Relaxed structures: BaSrHf2O6

In BaSrHf2O6, a fraction x of the Sr atoms was replaced by Pb. Every composition used one cell of 20 atoms with 2 of these sites, and the atoms and the lattice relaxed.

Ba2SrPbHf4O12 (I4/mmm), relaxed in PBE (VASP):
{"group": "I4/mmm", "cell": {"a": 5.897, "c": 16.674}, "sites": [["Ba", "4e", 0, 0, 0.2498], ["Hf", "8g", 0, 0.5, 0.1237], ["O", "4c", 0, 0.5, 0], ["O", "4d", 0, 0.5, 0.25], ["O", "16m", 0.2482, 0.2482, 0.3767], ["Pb", "2a", 0, 0, 0], ["Sr", "2b", 0, 0, 0.5]]}

BaPbHf2O6 (P4/mmm), relaxed in r2SCAN (VASP):
{"group": "P4/mmm", "cell": {"a": 4.142, "c": 8.279}, "sites": [["Ba", "1b", 0, 0, 0.5], ["Hf", "2h", 0.5, 0.5, 0.2474], ["O", "1c", 0.5, 0.5, 0], ["O", "1d", 0.5, 0.5, 0.5], ["O", "4i", 0, 0.5, 0.2482], ["Pb", "1a", 0, 0, 0]]}
